Computed properties of WV3SeTe7 (Pm)

This crystal was derived from WMo3SeTe7 (Pm; itself made from MoTe2 by substitution) by replacing Mo by V.

How was it computed?
r2SCAN+rVV10: meta-GGA DFT (VASP), gave the structure
rev-vdW-DF2: plane-wave DFT (VASP), relaxed for itself
LDA: plane-wave DFT (GPAW), at the r2SCAN+rVV10 geometry

Computing times, on virtual CPUs of a shared Intel Xeon server
Method | k-points | One run
r2SCAN+rVV10 (VASP) | 5×9×2 | not given
rev-vdW-DF2 (VASP) | 5×9×2 | not given
LDA (GPAW) | 5×9×2 | 3.4 min on 4 CPUs
One run is the wall time to compute the 12-atom cell from scratch, at fixed geometry with those k-points, plus any analysis of its bands, orbitals and charges, which differs between methods.

The density of states is a broadened average over interpolated bands, and can be 20% or more from the value at the Fermi level itself.

Where are the atoms?
The crystal is monoclinic (Pm). Its primitive cell in POSCAR format:
WV3SeTe7
1.0
6.3451 0 0.0989
0 3.4511 0
-0.2021 0 13.2536
Se V Te W
1 3 7 1
Direct
0.4266 0.5 0.9054
0.8176 0.5 0.9892
0.6803 0 0.4963
0.3151 0.5 0.508
0.5806 0 0.1026
0.9165 0 0.844
0.0796 0.5 0.1464
0.4222 0 0.6517
0.5747 0.5 0.3537
0.926 0.5 0.6014
0.07 0 0.4024
0.1907 0 0.9989

What does the calculation predict?
Property | Method and value
Formation energy (eV/atom) | r2SCAN+rVV10 gives −0.322, rev-vdW-DF2 gives −0.282
Volume per atom (Å³) | r2SCAN+rVV10 gives 24.19, rev-vdW-DF2 gives 23.88
Density of states within 0.4 eV of E_F (states/eV per atom) | r2SCAN+rVV10 gives 0.61, rev-vdW-DF2 gives 0.65, LDA gives 0.68

It has no band gap in r2SCAN+rVV10.